Relaxed structures: V2O5

Biaxial strain was applied to V2O5 in the (001) plane. Positive strain is tensile. The atoms and the rest of the lattice relaxed, so that the only stress is the imposed one.

V2O5 (Pmmn), -1% biaxial strain in the (001) plane, relaxed in r2SCAN:
{"group": "Pmmn", "origin": 2, "cell": {"a": 3.506, "b": 11.405, "c": 4.466}, "sites": [["O", "2a", 0.25, 0.25, 0.0058], ["O", "4e", 0.25, 0.1043, 0.4693], ["O", "4e", 0.25, 0.5691, 0.995], ["V", "4e", 0.25, 0.1014, 0.1173]]}

V2O5 (Pmmn), -1% biaxial strain in the (001) plane, relaxed in PBEsol:
{"group": "Pmmn", "origin": 2, "cell": {"a": 3.502, "b": 11.398, "c": 4.485}, "sites": [["O", "2a", 0.25, 0.25, 0.0068], ["O", "4e", 0.25, 0.1041, 0.4684], ["O", "4e", 0.25, 0.569, 0.9943], ["V", "4e", 0.25, 0.1012, 0.1169]]}

V2O5 (Pmmn), -0.5% biaxial strain in the (001) plane, relaxed in r2SCAN:
{"group": "Pmmn", "origin": 2, "cell": {"a": 3.523, "b": 11.463, "c": 4.421}, "sites": [["O", "2a", 0.25, 0.25, 0.0056], ["O", "4e", 0.25, 0.1041, 0.4708], ["O", "4e", 0.25, 0.5689, 0.9947], ["V", "4e", 0.25, 0.1015, 0.1151]]}

V2O5 (Pmmn), -0.5% biaxial strain in the (001) plane, relaxed in PBEsol:
{"group": "Pmmn", "origin": 2, "cell": {"a": 3.519, "b": 11.455, "c": 4.428}, "sites": [["O", "2a", 0.25, 0.25, 0.0066], ["O", "4e", 0.25, 0.104, 0.4709], ["O", "4e", 0.25, 0.5687, 0.994], ["V", "4e", 0.25, 0.1013, 0.1147]]}

V2O5 (Pmmn), +0.5% biaxial strain in the (001) plane, relaxed in r2SCAN:
{"group": "Pmmn", "origin": 2, "cell": {"a": 3.559, "b": 11.578, "c": 4.331}, "sites": [["O", "2a", 0.25, 0.25, 0.0052], ["O", "4e", 0.25, 0.1037, 0.4738], ["O", "4e", 0.25, 0.5684, 0.9944], ["V", "4e", 0.25, 0.1017, 0.1104]]}

V2O5 (Pmmn), +0.5% biaxial strain in the (001) plane, relaxed in PBEsol:
{"group": "Pmmn", "origin": 2, "cell": {"a": 3.555, "b": 11.571, "c": 4.313}, "sites": [["O", "2a", 0.25, 0.25, 0.0068], ["O", "4e", 0.25, 0.1034, 0.4762], ["O", "4e", 0.25, 0.5682, 0.9936], ["V", "4e", 0.25, 0.1015, 0.1102]]}

V2O5 (Pmmn), +1% biaxial strain in the (001) plane, relaxed in r2SCAN (doubtful: two programs disagree under PBEsol):
{"group": "Pmmn", "origin": 2, "cell": {"a": 3.576, "b": 11.635, "c": 4.28}, "sites": [["O", "2a", 0.25, 0.25, 0.0052], ["O", "4e", 0.25, 0.1033, 0.4759], ["O", "4e", 0.25, 0.5681, 0.9943], ["V", "4e", 0.25, 0.1018, 0.108]]}

V2O5 (Pmmn), +1% biaxial strain in the (001) plane, relaxed in PBEsol (doubtful: two programs disagree under PBEsol):
{"group": "Pmmn", "origin": 2, "cell": {"a": 3.572, "b": 11.628, "c": 4.255}, "sites": [["O", "2a", 0.25, 0.25, 0.0068], ["O", "4e", 0.25, 0.1031, 0.4788], ["O", "4e", 0.25, 0.568, 0.9936], ["V", "4e", 0.25, 0.1016, 0.1076]]}

V2O5 (Pmmn), +1% biaxial strain in the (001) plane, other dimensions held, relaxed in r2SCAN:
{"group": "Pmmn", "origin": 2, "cell": {"a": 3.576, "b": 11.635, "c": 4.372}, "sites": [["O", "2a", 0.25, 0.25, 0.005], ["O", "4e", 0.25, 0.1037, 0.468], ["O", "4e", 0.25, 0.568, 0.9939], ["V", "4e", 0.25, 0.1018, 0.1083]]}

V2O5 (Pmmn), +1% biaxial strain in the (001) plane, other dimensions held, relaxed in PBEsol:
{"group": "Pmmn", "origin": 2, "cell": {"a": 3.572, "b": 11.628, "c": 4.368}, "sites": [["O", "2a", 0.25, 0.25, 0.0059], ["O", "4e", 0.25, 0.1036, 0.4689], ["O", "4e", 0.25, 0.5679, 0.9932], ["V", "4e", 0.25, 0.1016, 0.1077]]}
